Computed properties of Sr3Hf2Se7 (I4/mmm)

This crystal was derived from Ba3Hf2Se7 (I4/mmm) by replacing Ba by Sr.

How was it computed?
VASP relaxed the cell in HSE06, with PBE PAW potentials (Se, Sr_sv, Hf_pv), a 520 eV cutoff, Gaussian smearing of 0.1 eV, 25% exact exchange screened at 0.2 1/Å, and energies, forces and stresses corrected to twice the k-points along each axis by r2SCAN's change. A copy was also relaxed with r2SCAN (VASP) and the machine-learned potential PET-OMat-S.

Computing times, on virtual CPUs of a shared Intel Xeon server
Method | k-points | One run
HSE06 (VASP) | 3×3×3 | 11 min on 16 CPUs
r2SCAN (VASP) | 6×6×6 | 2.9 min on 6 CPUs
MS2 (VASP) | 6×6×6 | 23 min on 2 CPUs
TASK (VASP) | 6×6×6 | 7.6 min on 2 CPUs
PET-OMat-S | n/a | under 1 s on 1 CPU
One run is the wall time to compute the 12-atom cell from scratch, at fixed geometry with those k-points, plus any analysis of its bands, orbitals and charges, which differs between methods. Semilocal runs correct the energies, forces and stresses of HSE06 (VASP) for a coarse k-mesh, and a single run's time leaves them out.

A machine-learned potential finds that this structure, once disturbed, distorts and gains at least 98 meV per atom. The HSE06 k-mesh is coarse, which can put its gap about 0.05 eV off.

Where are the atoms?
data_Sr3Hf2Se7
_symmetry_space_group_name_H-M 'I4/mmm'
_symmetry_Int_Tables_number 139
_cell_length_a 5.153
_cell_length_b 5.153
_cell_length_c 25.745
_cell_angle_alpha 90
_cell_angle_beta 90
_cell_angle_gamma 90
loop_
_atom_site_label
_atom_site_fract_x
_atom_site_fract_y
_atom_site_fract_z
Se1 0 0 0.5
Se2 0 0 0.2962
Se3 0 0.5 0.0976
Sr1 0 0 0
Sr2 0 0 0.1787
Hf1 0 0 0.3956

What does the calculation predict?
Property | HSE06 | r2SCAN | PET-OMat-S
Band gap (eV) | 0.75 | 0.46 | n/a
Formation energy (eV/atom) | −1.743 | −1.815 | −1.548
Volume per atom (Å³) | 28.49 | 28.62 | 29.00
Harmonic-mean electron mass (m_e) | n/a | 0.235 | n/a

In HSE06 the conduction edge is mainly Hf d. PBEsol in the program VASP disagrees on the band gap, giving 0.00 eV. Local-orbital LDA in the program SIESTA disagrees on the band gap, giving 0.03 eV.

What is known of its stability?
At 0 K, PET-OMat-S finds it unstable, with imaginary vibration at the zone centre (down to 58i cm⁻¹).